Gd2Ru4Ge5 (Cmcm)

The starting structure is that of Ba2Ir4Ge5 (Cmcm), with Ba replaced by Gd, and Ir replaced by Ru.

Method
VASP relaxed the atoms and the lattice in PBE+U, with PBE PAW potentials (Ge_d, Ru_pv, Gd), a 520 eV cutoff, Gaussian smearing of 0.1 eV, U = 6 eV on Gd f and 5×5×3 k-points along the computed cell's own vectors. The spins are collinear and spin–orbit coupling is left out, so no moment has an orbital part. An atom's moment is the part within a sphere round it, so the atoms' moments needn't add up to the cell's. In a test, a search of spin orders like the one below ended with antiparallel spins for three in four known antiferromagnets, and with parallel ones for seven in eight ferromagnets.

Computing times, on virtual CPUs of a shared Intel Xeon server
Method | k-points | Work | Runs | Total CPU time
PBE+U (VASP) | 5×5×3 | 1 cell of 22 atoms, relaxed | 6 | 40 h
A total includes any relaxation, mostly from another method's geometry, and further runs for band edges, spin states, other properties or references, whose cells and meshes can differ.

A machine-learned potential finds that the relaxed structure, once disturbed, distorts and gains about 6 meV per atom or more. The PBE+U formation energy is against the pure elements, each relaxed by the same method, and has no fitted corrections. In a test on known compounds, such values lay typically 0.05 eV per atom from measured enthalpies, and over 0.18 in one case of ten. It doesn't show whether the crystal is stable against other compounds.

Structure
The crystal is orthorhombic (Cmcm). Its 22-atom cell in JSON:
{"lattice_angstrom": [[5.6077, -3.3856, 0.0], [5.6077, 3.3856, 0.0], [0.0, 0.0, 11.2169]], "species": ["Ge", "Ge", "Ge", "Ge", "Ge", "Ge", "Ge", "Ge", "Ge", "Ge", "Ru", "Ru", "Ru", "Ru", "Ru", "Ru", "Ru", "Ru", "Gd", "Gd", "Gd", "Gd"], "fractional": [[0.0916, 0.5233, 0.25], [0.5233, 0.0916, 0.75], [0.9084, 0.4767, 0.75], [0.4767, 0.9084, 0.25], [0.656, 0.344, 0.4254], [0.344, 0.656, 0.5746], [0.656, 0.344, 0.0746], [0.344, 0.656, 0.9254], [0.9601, 0.0399, 0.25], [0.0399, 0.9601, 0.75], [0.7475, 0.4982, 0.25], [0.4982, 0.7475, 0.75], [0.2525, 0.5018, 0.75], [0.5018, 0.2525, 0.25], [0.2811, 0.7189, 0.3692], [0.7189, 0.2811, 0.6308], [0.2811, 0.7189, 0.1308], [0.7189, 0.2811, 0.8692], [0.1794, 0.1794, 0.5], [0.1794, 0.1794, 0.0], [0.8206, 0.8206, 0.5], [0.8206, 0.8206, 0.0]]}

Spin moments in μB, in the same order of atoms:
PBE+U: 0.00 0.00 0.00 0.00 −0.01 −0.01 0.01 0.01 0.00 0.00 0.00 0.00 0.00 0.00 −0.07 −0.07 0.07 0.07 6.92 −6.92 6.92 −6.92

Results
Property | Method and value
Net spin moment of the 22-atom cell | PBE+U gives 0.00 μB
Formation energy | PBE+U gives −0.402 eV/atom
Volume | PBE+U gives 19.36 Å³ per atom

In PBE+U the state given has antiparallel spins that cancel, and no gap or one of under 0.1 eV. Its spins started with sizes of 7 μB on Gd. The crystal was first relaxed from a start with parallel spins, and two other patterns of signs were then tried at that geometry. The lower lay 1 meV per atom of Gd below the first state, so it was relaxed in its turn and is the one given. The first had parallel spins, with a net moment of 28.53 μB for this cell. So small a difference leaves the true order open. The relaxation kept the symmetry of the atoms and their starting spins. Any distortions of under 0.02 Å were then averaged out.